Orthorhombic Pd2AgCu3 from first principles

Pd2AgCu3 was derived from Pd2AgCu3 (P4/mmm) by rearranging the Pd and Ag atoms into a pattern of space group I4/mmm, then relaxing it anew from a structure of space group Fddd.

The geometry is from r2SCAN (500 eV cutoff) under symmetry constraints. Values from the hybrid HSE06, PBEsol and the machine-learned potential MACE-MPA-0 follow a separate relaxation.

Computing times, on virtual CPUs of a shared AMD EPYC server
Method | k-points | One run
r2SCAN | 8×8×8 | 88 s on 2 CPUs
PBEsol | 8×8×8 | 1.9 min on 1 CPU
r2SCAN+D3(BJ) | 8×8×8 | 64 s on 2 CPUs
HSE06 | 8×8×8 | 2.1 min on 16 CPUs
MACE-MPA-0 | n/a | under 1 s on 1 CPU
One run is the wall time to compute the 12-atom cell from scratch, at fixed geometry with those k-points, plus any analysis of its bands, orbitals and charges, which differs between methods.

HSE06 tends to make a metal's bands too wide and its moments too large, so a GGA is often nearer to measurement. The density of states is a broadened average over interpolated bands, and can be 20% or more from the value at the Fermi level itself.

{"space_group": "Fddd (No. 70, origin choice 1)", "abc_angstrom": [5.301, 7.769, 15.907], "angles": [90, 90, 90], "sites": [["Cu", "8b", 0, 0, 0.5], ["Cu", "16g", 0, 0, 0.1675], ["Pd", "16g", 0, 0, 0.3344], ["Ag", "8a", 0, 0, 0]]}

Property | Method and value
Formation energy (eV/atom) | r2SCAN gives −0.048, HSE06 gives −0.122, PBEsol gives −0.041, MACE-MPA-0 gives −0.055
Volume per atom (Å³) | r2SCAN gives 13.65, HSE06 gives 14.01, PBEsol gives 13.37, MACE-MPA-0 gives 14.21
Bulk modulus (GPa) | r2SCAN gives 157, PBEsol gives 169, MACE-MPA-0 gives 131
Density of states within 0.4 eV of E_F (states/eV per atom) | r2SCAN gives 0.34, HSE06 gives 0.25, PBEsol gives 0.38
Shear modulus (GPa) | r2SCAN gives 35, PBEsol gives 41, MACE-MPA-0 gives 36
Debye temperature from elasticity (K) | r2SCAN gives 259, PBEsol gives 278, MACE-MPA-0 gives 263
Highest phonon at Γ (cm⁻¹) | PBEsol gives 234, MACE-MPA-0 gives 208

It has no band gap in r2SCAN. It has none in HSE06 either.

At 0 K, PBEsol finds no imaginary vibration at the zone centre. In r2SCAN another structure, of space group I4/mmm, lies 30 meV/atom lower.